Relaxed structures: Sn3Ge7

One point defect at a time was put into Sn3Ge7: Ge vacancy (site 4 of 4); Sn vacancy (next to 4 Sn). The perfect cell has 30 atoms. Its lattice was held, and the atoms relaxed.

A neutral Ge vacancy (site 4 of 4) in Sn3Ge7 (I-4m2), 30-atom cell, relaxed in r2SCAN:
29
Lattice="4.2009 4.2009 0 8.4018 -4.2009 0 -2.1004 -2.1004 -14.9538" pbc="T T T"
Ge -0.074 -2.11 -13.639
Ge 4.115 -2.1 -13.647
Ge 8.321 -2.103 -13.644
Ge 4.123 -4.191 -12.266
Ge 4.138 -0.015 -12.265
Ge 8.336 -4.206 -12.241
Ge 6.203 -4.21 -10.879
Ge 2.077 0.003 -10.879
Ge 6.235 -0.006 -10.863
Sn 1.971 -2.087 -9.286
Sn 6.347 -2.125 -9.281
Sn 10.447 -2.102 -9.265
Sn 4.164 -2.115 -7.522
Sn -0.068 -1.519 -7.381
Sn 8.403 -2.662 -7.349
Sn 4.056 0.192 -5.806
Sn 8.509 -0.176 -5.729
Sn 1.483 0.032 -4.396
Ge 6.627 -4.206 -4.256
Ge 6.239 -0.039 -4.213
Ge 6.22 -2.143 -2.86
Ge 6.186 2.049 -2.855
Ge 10.394 -2.018 -2.826
Ge 4.106 -2.106 -1.479
Ge 4.098 2.044 -1.45
Ge 8.305 -2.054 -1.437
Ge 4.114 -0.024 -0.067
Ge 8.308 0.016 -0.058
Ge 12.526 -0.006 -0.091

A neutral Ge vacancy (site 4 of 4) in Sn3Ge7 (I-4m2), 30-atom cell, relaxed in PBEsol:
29
Lattice="4.1947 4.1947 0 8.3893 -4.1947 0 -2.0973 -2.0973 -14.9389" pbc="T T T"
Ge -0.074 -2.116 -13.627
Ge 4.112 -2.103 -13.643
Ge 8.311 -2.096 -13.635
Ge 4.119 -4.182 -12.24
Ge 8.33 -4.198 -12.229
Ge 4.123 -0.027 -12.243
Ge 6.212 -4.212 -10.853
Ge 2.061 -0.002 -10.836
Ge 6.216 0.01 -10.84
Sn 6.377 -2.113 -9.268
Sn 1.847 -2.085 -9.224
Sn 10.476 -2.097 -9.205
Sn 4.138 -2.117 -7.559
Sn 8.395 -2.61 -7.268
Sn -0.1 -1.442 -7.165
Sn 4.062 0.14 -5.797
Sn 8.488 -0.122 -5.713
Sn 1.46 0.007 -4.465
Ge 6.664 -4.205 -4.347
Ge 6.231 -0.047 -4.209
Ge 6.227 -2.172 -2.89
Ge 10.386 -2.02 -2.89
Ge 6.178 2.052 -2.872
Ge 4.109 -2.112 -1.505
Ge 8.308 -2.061 -1.47
Ge 4.084 2.038 -1.476
Ge 4.111 -0.035 -0.082
Ge 8.302 0.011 -0.076
Ge 12.51 -0.009 -0.109

A neutral Sn vacancy (next to 4 Sn) in Sn3Ge7 (I-4m2), 30-atom cell, relaxed in r2SCAN:
{"group": "F222", "cell": {"a": 5.941, "b": 17.823, "c": 29.908}, "sites": [["Ge", "4d", 0.25, 0.25, 0.75], ["Ge", "8g", 0, 0, 0.203], ["Ge", "8g", 0, 0, 0.3883], ["Ge", "8h", 0.25, 0.25, 0.1565], ["Ge", "8i", 0.25, 0.0836, 0.25], ["Ge", "16k", 0.0007, 0.1651, 0.1105], ["Ge", "16k", 0.001, 0.1678, 0.2959], ["Ge", "16k", 0.2435, 0.0855, 0.6577], ["Sn", "8f", 0, 0.1484, 0.5], ["Sn", "8h", 0.25, 0.25, 0.5577], ["Sn", "16k", 0.1933, 0.0619, 0.0582]]}

A neutral Sn vacancy (next to 4 Sn) in Sn3Ge7 (I-4m2), 30-atom cell, relaxed in PBEsol:
{"group": "F222", "cell": {"a": 5.932, "b": 17.796, "c": 29.878}, "sites": [["Ge", "4d", 0.25, 0.25, 0.75], ["Ge", "8g", 0, 0, 0.2026], ["Ge", "8g", 0, 0, 0.3896], ["Ge", "8h", 0.25, 0.25, 0.1561], ["Ge", "8i", 0.25, 0.0835, 0.25], ["Ge", "16k", 0.0008, 0.1678, 0.2962], ["Ge", "16k", 0.0029, 0.1643, 0.1098], ["Ge", "16k", 0.2434, 0.0853, 0.657], ["Sn", "8f", 0, 0.1491, 0.5], ["Sn", "8h", 0.25, 0.25, 0.5578], ["Sn", "16k", 0.1915, 0.0611, 0.0563]]}
